Relaxed structures: LuRhSn

One point defect at a time was put into LuRhSn: Lu-on-Rh antisite (next to 6 Lu and 3 Sn); Rh-on-Sn antisite; Lu vacancy. The perfect cell has 27 atoms. Its lattice was held, and the atoms relaxed.

A neutral Lu-on-Rh antisite (next to 6 Lu and 3 Sn) in LuRhSn (P31m), 27-atom cell, relaxed in r2SCAN:
{"group": "R3", "cell": {"a": 13.06, "c": 10.978}, "sites": [["Lu", "3a", 0, 0, 0.1153], ["Lu", "9b", 0.176, 0.7446, 0.6597], ["Lu", "9b", 0.1917, 0.1288, 0.6692], ["Lu", "9b", 0.1975, 0.7357, 0.0007], ["Rh", "3a", 0, 0, 0.4884], ["Rh", "3a", 0, 0, 0.8689], ["Rh", "9b", 0.001, 0.6637, 0.8325], ["Rh", "9b", 0.0015, 0.3235, 0.6699], ["Sn", "9b", 0.0825, 0.5026, 0.8348], ["Sn", "9b", 0.0834, 0.2359, 0.8488], ["Sn", "9b", 0.0847, 0.2372, 0.4933]]}

A neutral Lu-on-Rh antisite (next to 6 Lu and 3 Sn) in LuRhSn (P31m), 27-atom cell, relaxed in PBEsol:
{"group": "R3", "cell": {"a": 12.975, "c": 10.883}, "sites": [["Lu", "3a", 0, 0, 0.1169], ["Lu", "9b", 0.177, 0.7438, 0.66], ["Lu", "9b", 0.1911, 0.1289, 0.6695], ["Lu", "9b", 0.1974, 0.7349, 0.0003], ["Rh", "3a", 0, 0, 0.4887], ["Rh", "3a", 0, 0, 0.8679], ["Rh", "9b", 0.0003, 0.6638, 0.8325], ["Rh", "9b", 0.0016, 0.3239, 0.6699], ["Sn", "9b", 0.082, 0.503, 0.8347], ["Sn", "9b", 0.0838, 0.2367, 0.8483], ["Sn", "9b", 0.0847, 0.2375, 0.4935]]}

A neutral Rh-on-Sn antisite in LuRhSn (P31m), 27-atom cell, relaxed in r2SCAN (doubtful: the result may have an error that comes from the set-up or the analysis):
27
Lattice="-3.7702 -6.5301 3.6594 7.5403 0 3.6594 -3.7702 6.5301 3.6594" pbc="T T T"
Sn -0.969 -1.669 1.922
Sn 1.93 0.005 1.922
Rh -0.915 1.585 1.932
Lu -2.904 0.119 3.642
Lu 1.349 2.574 3.642
Lu -2.247 3.893 3.556
Lu -2.4 -3.998 3.715
Lu 1.502 -2.602 3.733
Lu 4.662 0.079 3.715
Rh 0.036 -0.062 3.911
Rh -3.813 -2.124 5.445
Rh 3.746 2.24 5.445
Rh 0.022 -4.399 5.52
Rh 3.799 -2.219 5.52
Sn -1.079 -1.856 5.527
Sn 2.146 0.006 5.527
Sn -1.07 1.854 5.491
Rh -3.827 2.204 5.511
Rh 0.004 4.417 5.511
Rh -0.009 0.015 7.107
Lu 1.58 -2.737 7.335
Lu -3.118 0.019 7.277
Lu 1.543 2.71 7.277
Sn -0.997 -1.696 9.01
Sn 1.967 0.016 9.01
Sn -0.971 1.682 9.067
Rh 0.032 -0.056 10.933

A neutral Rh-on-Sn antisite in LuRhSn (P31m), 27-atom cell, relaxed in PBEsol (doubtful: the result may have an error that comes from the set-up or the analysis):
27
Lattice="-3.7456 -6.4877 3.6278 7.4913 0 3.6278 -3.7456 6.4877 3.6278" pbc="T T T"
Sn -0.967 -1.662 1.907
Sn 1.923 0.007 1.907
Rh -0.919 1.592 1.911
Lu -2.231 3.865 3.534
Lu -2.887 0.122 3.612
Lu 1.337 2.561 3.612
Lu -2.386 -3.975 3.682
Lu 1.49 -2.581 3.701
Lu 4.635 0.079 3.682
Rh 0.028 -0.049 3.87
Rh -3.793 -2.119 5.395
Rh 3.732 2.225 5.395
Rh 0.019 -4.373 5.466
Rh 3.778 -2.203 5.466
Sn -1.074 -1.846 5.473
Sn 2.136 0.007 5.473
Sn -1.064 1.842 5.455
Rh -3.802 2.19 5.472
Rh 0.004 4.388 5.472
Rh -0.004 0.008 7.045
Lu -3.101 0.011 7.215
Lu 1.541 2.691 7.215
Lu 1.572 -2.723 7.266
Sn -0.989 -1.686 8.936
Sn 1.955 0.013 8.936
Sn -0.964 1.669 8.979
Rh 0.031 -0.053 10.845

A neutral Lu vacancy in LuRhSn (P31m), 27-atom cell, relaxed in r2SCAN:
26
Lattice="-3.7702 -6.5301 3.6594 7.5403 0 3.6594 -3.7702 6.5301 3.6594" pbc="T T T"
Rh -0.091 0.158 0.297
Sn -0.977 -1.888 1.755
Sn 2.123 -0.098 1.755
Sn -1.178 2.04 2.034
Rh -0.018 0.03 3.398
Lu 1.546 -2.678 3.569
Lu -3.107 -0.047 3.598
Lu 1.594 2.667 3.598
Lu -2.309 -3.901 3.713
Lu 4.533 0.049 3.713
Sn -1.035 1.793 5.289
Rh 0.025 -4.313 5.433
Rh 3.723 -2.179 5.433
Sn -0.935 -1.66 5.365
Sn 1.905 -0.021 5.365
Sn 2.791 -4.834 5.547
Rh -3.66 -2.076 5.489
Rh -3.834 2.002 5.546
Rh 3.628 2.132 5.489
Rh 0.184 4.321 5.546
Sn -5.633 -0.104 5.704
Sn 2.906 4.827 5.704
Lu 1.487 -2.576 7.26
Lu -2.891 -0.02 7.328
Rh 0.015 -0.026 7.334
Lu 1.463 2.494 7.328

A neutral Lu vacancy in LuRhSn (P31m), 27-atom cell, relaxed in PBEsol:
26
Lattice="-3.7456 -6.4877 3.6278 7.4913 0 3.6278 -3.7456 6.4877 3.6278" pbc="T T T"
Rh -0.096 0.166 0.294
Sn -0.969 -1.876 1.741
Sn 2.109 -0.099 1.741
Sn -1.174 2.034 2.026
Rh -0.019 0.034 3.372
Lu 1.537 -2.661 3.537
Lu -3.09 -0.044 3.568
Lu 1.583 2.654 3.568
Lu -2.297 -3.876 3.679
Lu 4.506 0.052 3.679
Sn -0.929 -1.655 5.317
Sn 1.898 -0.022 5.317
Sn -1.027 1.78 5.252
Rh 0.025 -4.293 5.38
Rh 3.705 -2.168 5.38
Rh -3.641 -2.066 5.443
Rh 3.609 2.12 5.443
Sn 2.77 -4.798 5.491
Rh -3.807 1.995 5.5
Rh 0.176 4.295 5.5
Sn -5.594 -0.108 5.653
Sn 2.891 4.791 5.653
Lu 1.48 -2.564 7.199
Lu -2.878 -0.027 7.265
Rh 0.014 -0.025 7.267
Lu 1.462 2.478 7.265
